MnPt14Sn (P4/mmm)

This crystal was modelled from MnNi14Sn (P4/mmm) by replacing Ni by Pt.

The DFT code relaxed the cell in r2SCAN, with the DFT code's soft PAW datasets, plane waves to 500 eV, Gaussian smearing of 0.1 eV. That geometry also served for the hybrid HSE06. A copy was also relaxed with PBEsol and the machine-learned potential MACE-MPA-0.

Computing times, on virtual CPUs of a shared AMD EPYC server
Method | k-points | One run
r2SCAN | 6×6×4 | 2.2 min on 2 CPUs
PBEsol | 6×6×4 | 68 s on 2 CPUs
HSE06 | 6×6×4 | 2 min on 16 CPUs
MACE-MPA-0 | n/a | under 1 s on 1 CPU
PBEsol+DMFT (w2dynamics) | 6×6×4 | not given
One run is the wall time to compute the 16-atom cell from scratch, at fixed geometry with those k-points, plus any analysis of its bands, orbitals and charges, which differs between methods. DMFT's k-points and times are for primitive cells, which can have fewer atoms, and one run covers its bands and all the iterations of its loop.

r2SCAN tends to overstate a metal's moments. The formation energy's elemental references include antiferromagnetic fcc Mn. HSE06 tends to make a metal's bands too wide and its moments too large, so a GGA is often nearer to measurement. The density of states is a broadened average over interpolated bands, and can be 20% or more from the value at the Fermi level itself. The spins were started parallel, and another order may lie lower.

The crystal is tetragonal, P4/mmm (No. 123), with a = 5.569 Å, c = 7.981 Å. Its sites are Mn 1a (0, 0, 0); Pt 1b (0, 0, 1/2), 1d (1/2, 1/2, 1/2), 2e (0, 1/2, 1/2), 2f (0, 1/2, 0), 8r (0.248, 0.248, 0.248); Sn 1c (1/2, 1/2, 0).

At 0 K, PBEsol finds no imaginary vibration at the zone centre.

Property | r2SCAN | HSE06 | PBEsol | MACE-MPA-0
Formation energy (eV/atom) | −0.210 | n/a | −0.153 | −0.180
Spin moment per atom (μB) | 0.33 | 0.49 | 0.27 | n/a
Volume per atom (Å³) | 15.47 | n/a | 15.17 | 15.80
Bulk modulus (GPa) | n/a | n/a | n/a | 231
Density of states within 0.4 eV of E_F (states/eV per atom) | 1.01 | 0.66 | 1.09 | n/a
Highest phonon at Γ (cm⁻¹) | n/a | n/a | 203 | 186

It has no band gap in r2SCAN, and the states at the Fermi level are mainly Pt d. It has none in HSE06 either. Dynamical mean-field theory (PBEsol+DMFT in w2dynamics; U = 6 eV and J = 0.76 eV on Mn d) describes the paramagnet at 600 K. Such results depend on U and J. The paramagnet is a metal whose carriers scatter off the localised d electrons of Mn, so no mass enhancement is given. It has unscreened d moments of up to 3.7 μB.